Relaxed structures: TiCo2Al

A uniaxial stress strained TiCo2Al along [001]. Positive strain is tensile. The atoms and the rest of the lattice relaxed, so that the only stress is the imposed one.

TiCo2Al (P4/mmm), spin-polarized, relaxed in LDA (VASP):
{"group": "P4/mmm", "cell": {"a": 4.023, "c": 2.867}, "sites": [["Al", "1c", 0.5, 0.5, 0], ["Co", "2e", 0, 0.5, 0.5], ["Ti", "1a", 0, 0, 0]]}

TiCo2Al (P4/mmm), -1.5% uniaxial strain along [001], spin-polarized, relaxed in PBEsol (Quantum ESPRESSO):
{"group": "P4/mmm", "cell": {"a": 4.08, "c": 2.855}, "sites": [["Al", "1c", 0.5, 0.5, 0], ["Co", "2e", 0, 0.5, 0.5], ["Ti", "1a", 0, 0, 0]]}

TiCo2Al (P4/mmm), -1.5% uniaxial strain along [001], spin-polarized, relaxed in LDA (VASP):
{"group": "P4/mmm", "cell": {"a": 4.043, "c": 2.824}, "sites": [["Al", "1c", 0.5, 0.5, 0], ["Co", "2e", 0, 0.5, 0.5], ["Ti", "1a", 0, 0, 0]]}

TiCo2Al (P4/mmm), -1.5% uniaxial strain along [001], spin-polarized, relaxed in r2SCAN (VASP):
{"group": "P4/mmm", "cell": {"a": 4.121, "c": 2.872}, "sites": [["Al", "1c", 0.5, 0.5, 0], ["Co", "2e", 0, 0.5, 0.5], ["Ti", "1a", 0, 0, 0]]}

TiCo2Al (P4/mmm), -3% uniaxial strain along [001], spin-polarized, relaxed in PBEsol (Quantum ESPRESSO):
{"group": "P4/mmm", "cell": {"a": 4.099, "c": 2.811}, "sites": [["Al", "1c", 0.5, 0.5, 0], ["Co", "2e", 0, 0.5, 0.5], ["Ti", "1a", 0, 0, 0]]}

TiCo2Al (P4/mmm), -3% uniaxial strain along [001], spin-polarized, relaxed in LDA (VASP):
{"group": "P4/mmm", "cell": {"a": 4.064, "c": 2.781}, "sites": [["Al", "1c", 0.5, 0.5, 0], ["Co", "2e", 0, 0.5, 0.5], ["Ti", "1a", 0, 0, 0]]}

TiCo2Al (P4/mmm), -3% uniaxial strain along [001], spin-polarized, relaxed in r2SCAN (VASP):
{"group": "P4/mmm", "cell": {"a": 4.137, "c": 2.828}, "sites": [["Al", "1c", 0.5, 0.5, 0], ["Co", "2e", 0, 0.5, 0.5], ["Ti", "1a", 0, 0, 0]]}

TiCo2Al (P4/mmm), -4.5% uniaxial strain along [001], spin-polarized, relaxed in PBEsol (Quantum ESPRESSO):
{"group": "P4/mmm", "cell": {"a": 4.118, "c": 2.768}, "sites": [["Al", "1c", 0.5, 0.5, 0], ["Co", "2e", 0, 0.5, 0.5], ["Ti", "1a", 0, 0, 0]]}

TiCo2Al (P4/mmm), -4.5% uniaxial strain along [001], spin-polarized, relaxed in LDA (VASP):
{"group": "P4/mmm", "cell": {"a": 4.084, "c": 2.738}, "sites": [["Al", "1c", 0.5, 0.5, 0], ["Co", "2e", 0, 0.5, 0.5], ["Ti", "1a", 0, 0, 0]]}

TiCo2Al (P4/mmm), -4.5% uniaxial strain along [001], spin-polarized, relaxed in r2SCAN (VASP):
{"group": "P4/mmm", "cell": {"a": 4.153, "c": 2.784}, "sites": [["Al", "1c", 0.5, 0.5, 0], ["Co", "2e", 0, 0.5, 0.5], ["Ti", "1a", 0, 0, 0]]}

TiCo2Al (P4/mmm), -4.5% uniaxial strain along [001], other dimensions held, spin-polarized, relaxed in PBEsol (Quantum ESPRESSO):
{"group": "P4/mmm", "cell": {"a": 4.059, "c": 2.768}, "sites": [["Al", "1c", 0.5, 0.5, 0], ["Co", "2e", 0, 0.5, 0.5], ["Ti", "1a", 0, 0, 0]]}

TiCo2Al (P4/mmm), -4.5% uniaxial strain along [001], other dimensions held, spin-polarized, relaxed in LDA (VASP):
{"group": "P4/mmm", "cell": {"a": 4.023, "c": 2.738}, "sites": [["Al", "1c", 0.5, 0.5, 0], ["Co", "2e", 0, 0.5, 0.5], ["Ti", "1a", 0, 0, 0]]}

TiCo2Al (P4/mmm), -4.5% uniaxial strain along [001], other dimensions held, spin-polarized, relaxed in r2SCAN (VASP):
{"group": "P4/mmm", "cell": {"a": 4.103, "c": 2.784}, "sites": [["Al", "1c", 0.5, 0.5, 0], ["Co", "2e", 0, 0.5, 0.5], ["Ti", "1a", 0, 0, 0]]}
